Relaxed structures: KLaHf2O6

In KLaHf2O6, every Hf atom was replaced by Ti, Zr or Sn. Each began in the structure of KLaHf2O6, and the atoms and the lattice relaxed within its symmetry.

KLaTi2O6 (P4/mmm), held on the lattice of KLaHf2O6, relaxed in r2SCAN (VASP):
{"group": "P4/mmm", "cell": {"a": 4.079, "c": 8.236}, "sites": [["K", "1b", 0, 0, 0.5], ["La", "1a", 0, 0, 0], ["O", "1c", 0.5, 0.5, 0], ["O", "1d", 0.5, 0.5, 0.5], ["O", "4i", 0, 0.5, 0.226], ["Ti", "2h", 0.5, 0.5, 0.2543]]}

KLaTi2O6 (P4/mmm), held on the lattice of KLaHf2O6, relaxed in PBEsol (VASP):
{"group": "P4/mmm", "cell": {"a": 4.064, "c": 8.221}, "sites": [["K", "1b", 0, 0, 0.5], ["La", "1a", 0, 0, 0], ["O", "1c", 0.5, 0.5, 0], ["O", "1d", 0.5, 0.5, 0.5], ["O", "4i", 0, 0.5, 0.224], ["Ti", "2h", 0.5, 0.5, 0.2526]]}
